CdZn2SeTe2 (P2)

The starting structure is that of ZnTe (P6_422), with 1/3 of the Te replaced by Se and 1/3 of the Zn replaced by Cd in one ordered arrangement.

Our DFT code relaxed the cell in HSE06, with our DFT code's soft PAW datasets, plane waves to 420 eV, Gaussian smearing of 0.02 eV. That geometry also served for PBEsol+U (Quantum ESPRESSO; U = 7.5 eV on Zn 3d with ortho-atomic projectors). A copy was also relaxed with r2SCAN (our DFT code) and the machine-learned potential PET-OMAD-S.

Computing times, on virtual CPUs of a shared AMD EPYC server
Method | k-points | One run
HSE06 (our DFT code) | 7×3×7 | 1.7 min on 4 CPUs
r2SCAN (our DFT code) | 7×3×7 | 1.7 min on 1 CPU
PBEsol+U (Quantum ESPRESSO) | 7×3×7 | not given
SCAN+rVV10 (VASP) | 7×3×7 | not given
LAK (VASP) | 7×3×7 | not given
DD-PBE0 (our DFT code) | 4×2×4 | 61 s on 1 CPU
PET-OMAD-S | n/a | under 1 s on 1 CPU
One run is the wall time to compute the 6-atom cell from scratch, at fixed geometry with those k-points, plus any analysis of its bands, orbitals and charges, which differs between methods. One run of DD-PBE0 (our DFT code) leaves out the run for its permittivity.

Spin-orbit coupling is left out of the properties listed below, though the crystal holds Te.

data_CdZn2SeTe2
_symmetry_space_group_name_H-M 'P2'
_symmetry_Int_Tables_number 3
_cell_length_a 4.177
_cell_length_b 9.756
_cell_length_c 4.319
_cell_angle_alpha 90
_cell_angle_beta 117.77
_cell_angle_gamma 90
loop_
_atom_site_label
_atom_site_fract_x
_atom_site_fract_y
_atom_site_fract_z
Zn1 0.5 0.6755 0.5
Zn2 0 0.0041 0.5
Se1 0.5 0.153 0.5
Cd1 0.5 0.3208 0
Te1 0.5 0.8404 0
Te2 0 0.5061 0.5

Cd has 2 Se at 2.71 and 2 Te at 2.84 Å.

Band gap (eV): HSE06 gives 1.00, r2SCAN gives 0.67, PBEsol+U gives 0.12
Formation energy (eV/atom): HSE06 gives −0.520, r2SCAN gives −0.490, PET-OMAD-S gives −0.347
Volume per atom (Å³): HSE06 gives 25.96, r2SCAN gives 25.80, PET-OMAD-S gives 25.07
Bulk modulus (GPa): PET-OMAD-S gives 55
Harmonic-mean electron mass (m_e): r2SCAN gives 0.079
Shear modulus (GPa): PET-OMAD-S gives 25

In HSE06 the gap is indirect.

At 0 K, HSE06 finds no imaginary vibration at the zone centre.